Relaxed structures: Sn2SiGe3

Films of Sn2SiGe3 with (11-20) faces were cut to different thicknesses. Hydrogen caps every broken bond. Indices refer to the conventional cell of the ordered crystal (P3m1). On the cubic axes of the simpler crystal in which Si and Sn aren't told apart, (11-20) is of the type {110}. The in-plane lattice was held at the bulk's, and all atoms relaxed.

Sn2SiGe3 (P3m1), relaxed in PBEsol (GPAW):
{"group": "P3m1", "cell": {"a": 4.188, "c": 10.289}, "sites": [["Ge", "1a", 0, 0, 0.0992], ["Ge", "1b", "1/3", "2/3", 0.7513], ["Ge", "1c", "2/3", "1/3", 0.4013], ["Si", "1a", 0, 0, 0.3325], ["Sn", "1b", "1/3", "2/3", 0.0069], ["Sn", "1c", "2/3", "1/3", 0.6589]]}

The (11-20) surface of Sn2SiGe3 (P3m1), 4.2 Å film, hydrogen-capped, relaxed in PBEsol (GPAW):
24
Lattice="10.2887 0 0 0 7.254 0 0 0 17.9153" pbc="T T F"
H 9.642 2.813 6.436
H 2.993 0.27 6.544
H 3.083 4.362 6.616
H 6.662 1.774 6.746
H 9.767 6.908 6.718
H 6.346 5.515 6.769
Sn 10.22 3.635 7.841
Sn 3.492 1.177 7.928
Ge 2.546 3.609 7.876
Si 6.899 6.116 8.038
Ge 9.289 6.073 7.951
Ge 6.112 1.139 8.066
Ge 6.112 4.766 9.849
Si 6.899 2.489 9.877
Ge 9.289 2.446 9.965
Sn 3.492 4.804 9.987
Ge 2.546 7.236 10.04
Sn 10.22 0.008 10.074
H 6.346 1.888 11.146
H 9.767 3.281 11.197
H 6.662 5.401 11.169
H 3.083 0.735 11.3
H 2.993 3.897 11.371
H 9.642 6.44 11.479

The (11-20) surface of Sn2SiGe3 (P3m1), 6.3 Å film, hydrogen-capped, relaxed in PBEsol (GPAW):
30
Lattice="10.2887 0 0 0 7.254 0 0 0 20.0093" pbc="T T F"
H 3.08 0.311 6.479
H 9.658 2.737 6.469
H 3.075 4.42 6.618
H 9.665 6.867 6.626
H 6.754 1.761 6.816
H 6.239 5.512 6.862
Sn 10.223 3.627 7.842
Sn 3.531 1.207 7.888
Ge 2.557 3.628 7.865
Ge 9.247 6.048 7.892
Ge 6.148 1.158 8.13
Si 6.862 6.093 8.109
Ge 2.556 0.026 10.005
Si 6.919 2.461 10.005
Ge 9.327 2.456 10.005
Sn 3.468 4.827 10.005
Ge 6.122 4.794 10.005
Sn 10.215 7.244 10.005
Ge 6.148 1.158 11.879
Si 6.862 6.093 11.9
Sn 3.531 1.207 12.121
Ge 2.557 3.628 12.144
Ge 9.247 6.048 12.117
Sn 10.223 3.627 12.168
H 6.239 5.512 13.148
H 6.754 1.761 13.193
H 3.075 4.42 13.392
H 9.665 6.867 13.384
H 3.08 0.311 13.531
H 9.658 2.737 13.54

The (11-20) surface of Sn2SiGe3 (P3m1), 8.4 Å film, hydrogen-capped, relaxed in PBEsol (GPAW):
36
Lattice="10.2887 0 0 0 7.254 0 0 0 22.1034" pbc="T T F"
H 3.125 0.326 6.433
H 9.681 2.736 6.43
H 3.059 4.431 6.6
H 9.615 6.857 6.597
H 6.812 1.763 6.892
H 6.182 5.501 6.939
Sn 10.215 3.62 7.82
Sn 3.545 1.218 7.855
Ge 2.558 3.634 7.852
Ge 9.228 6.035 7.872
Ge 6.15 1.158 8.179
Si 6.852 6.087 8.161
Ge 2.561 0.023 9.96
Ge 9.309 2.441 9.981
Sn 3.481 4.83 9.996
Sn 10.221 7.243 9.969
Si 6.9 2.442 10.076
Ge 6.14 4.806 10.084
Ge 6.14 1.179 12.019
Si 6.9 6.069 12.027
Sn 3.481 1.203 12.107
Sn 10.221 3.616 12.134
Ge 2.561 3.65 12.143
Ge 9.309 6.068 12.123
Si 6.852 2.46 13.942
Ge 6.15 4.785 13.924
Ge 9.228 2.408 14.231
Sn 3.545 4.845 14.248
Ge 2.558 0.007 14.251
Sn 10.215 7.247 14.283
H 6.182 1.874 15.164
H 6.812 5.39 15.212
H 3.059 0.804 15.504
H 9.615 3.23 15.506
H 3.125 3.953 15.671
H 9.681 6.363 15.673
